Relaxed structures: HfZrN2

The amount of C in HfZrN2 was varied, by putting it in place of one N atom (next to 6 Hf) in cells of 36 and 12 atoms. In each cell the atoms and the lattice relaxed.

HfZrN2 (P-6m2), relaxed in PBE (VASP):
{"group": "P-6m2", "cell": {"a": 3.17, "c": 16.416}, "sites": [["Hf", "1b", 0, 0, 0.5], ["Hf", "2h", "1/3", "2/3", 0.3344], ["N", "2i", "2/3", "1/3", 0.0842], ["N", "2i", "2/3", "1/3", 0.253], ["N", "2i", "2/3", "1/3", 0.4175], ["Zr", "1c", "1/3", "2/3", 0], ["Zr", "2g", 0, 0, 0.1677]]}

C substituting for N (next to 6 Hf) in HfZrN2 (P-6m2), 5.56% C, relaxed in PBE (VASP):
{"group": "P31m", "cell": {"a": 5.5, "c": 16.43}, "sites": [["C", "1a", 0, 0, 0.5826], ["Hf", "3c", 0, 0.3336, 0.501], ["Hf", "3c", 0, 0.6664, 0.6647], ["Hf", "3c", 0, 0.6669, 0.3341], ["N", "1a", 0, 0, 0.0841], ["N", "1a", 0, 0, 0.2522], ["N", "1a", 0, 0, 0.4159], ["N", "1a", 0, 0, 0.7487], ["N", "1a", 0, 0, 0.9165], ["N", "2b", "1/3", "2/3", 0.0841], ["N", "2b", "1/3", "2/3", 0.2527], ["N", "2b", "1/3", "2/3", 0.4167], ["N", "2b", "1/3", "2/3", 0.5825], ["N", "2b", "1/3", "2/3", 0.7477], ["N", "2b", "1/3", "2/3", 0.9161], ["Zr", "3c", 0, 0.3331, 0.8325], ["Zr", "3c", 0, 0.3333, 0.1679], ["Zr", "3c", 0, 0.6666, 0.9997]]}

C substituting for N (next to 6 Hf) in HfZrN2 (P-6m2), 16.7% C, relaxed in PBE (VASP):
12
Lattice="3.1874 0 0 -1.5937 2.7603 0 0 0 16.4624" pbc="T T T"
Zr 0 1.84 0.003
N 1.594 0.92 1.362
Zr 0 0 2.752
N 1.594 0.92 4.105
Hf 0 1.84 5.532
C 1.594 0.92 6.87
Hf 0 0 8.198
N 1.594 0.92 9.649
Hf 0 1.84 10.968
N 1.594 0.92 12.324
Zr 0 0 13.7
N 1.594 0.92 15.079
